Relaxed structures: Sc2Co3Pt

In Sc2Co3Pt, every Co atom was replaced by Ni, Ru or Pd. Each began in the structure of Sc2Co3Pt, and the atoms and the lattice relaxed within its symmetry.

Sc2Co3Pt (R-3m), spin-polarized, relaxed in r2SCAN:
{"group": "R-3m", "cell": {"a": 4.804, "c": 13.255}, "sites": [["Co", "9d", 0, 0.5, 0.5], ["Pt", "3a", 0, 0, 0], ["Sc", "6c", 0, 0, 0.3855]]}

Sc2Co3Pt (R-3m), spin-polarized, relaxed in HSE06:
{"group": "R-3m", "cell": {"a": 4.825, "c": 13.634}, "sites": [["Co", "9d", 0, 0.5, 0.5], ["Pt", "3a", 0, 0, 0], ["Sc", "6c", 0, 0, 0.3888]]}

Sc2Ni3Pt (R-3m), relaxed in PBEsol:
{"group": "R-3m", "cell": {"a": 4.847, "c": 12.499}, "sites": [["Ni", "9d", 0, 0.5, 0.5], ["Pt", "3a", 0, 0, 0], ["Sc", "6c", 0, 0, 0.3785]]}

Sc2Ni3Pt (R-3m), relaxed in HSE06:
{"group": "R-3m", "cell": {"a": 4.858, "c": 12.684}, "sites": [["Ni", "9d", 0, 0.5, 0.5], ["Pt", "3a", 0, 0, 0], ["Sc", "6c", 0, 0, 0.3795]]}

Sc2Pd3Pt (R-3m), unstable to distortion according to a learned potential, relaxed in PBEsol:
{"group": "R-3m", "cell": {"a": 5.195, "c": 12.971}, "sites": [["Pd", "9d", 0, 0.5, 0.5], ["Pt", "3a", 0, 0, 0], ["Sc", "6c", 0, 0, 0.3744]]}

Sc2Pd3Pt (R-3m), unstable to distortion according to a learned potential, relaxed in HSE06:
{"group": "R-3m", "cell": {"a": 5.231, "c": 13.067}, "sites": [["Pd", "9d", 0, 0.5, 0.5], ["Pt", "3a", 0, 0, 0], ["Sc", "6c", 0, 0, 0.3741]]}

Sc2Pd3Pt (R-3m), held on the lattice of Sc2Co3Pt, relaxed in r2SCAN:
{"group": "R-3m", "cell": {"a": 4.804, "c": 13.255}, "sites": [["Pd", "9d", 0, 0.5, 0.5], ["Pt", "3a", 0, 0, 0], ["Sc", "6c", 0, 0, 0.3788]]}

Sc2Pd3Pt (R-3m), held on the lattice of Sc2Co3Pt, relaxed in PBEsol:
{"group": "R-3m", "cell": {"a": 4.798, "c": 12.686}, "sites": [["Pd", "9d", 0, 0.5, 0.5], ["Pt", "3a", 0, 0, 0], ["Sc", "6c", 0, 0, 0.376]]}

Sc2Pd3Pt (R-3m), held on the lattice of Sc2Co3Pt, relaxed in HSE06:
{"group": "R-3m", "cell": {"a": 4.825, "c": 13.637}, "sites": [["Pd", "9d", 0, 0.5, 0.5], ["Pt", "3a", 0, 0, 0], ["Sc", "6c", 0, 0, 0.3812]]}
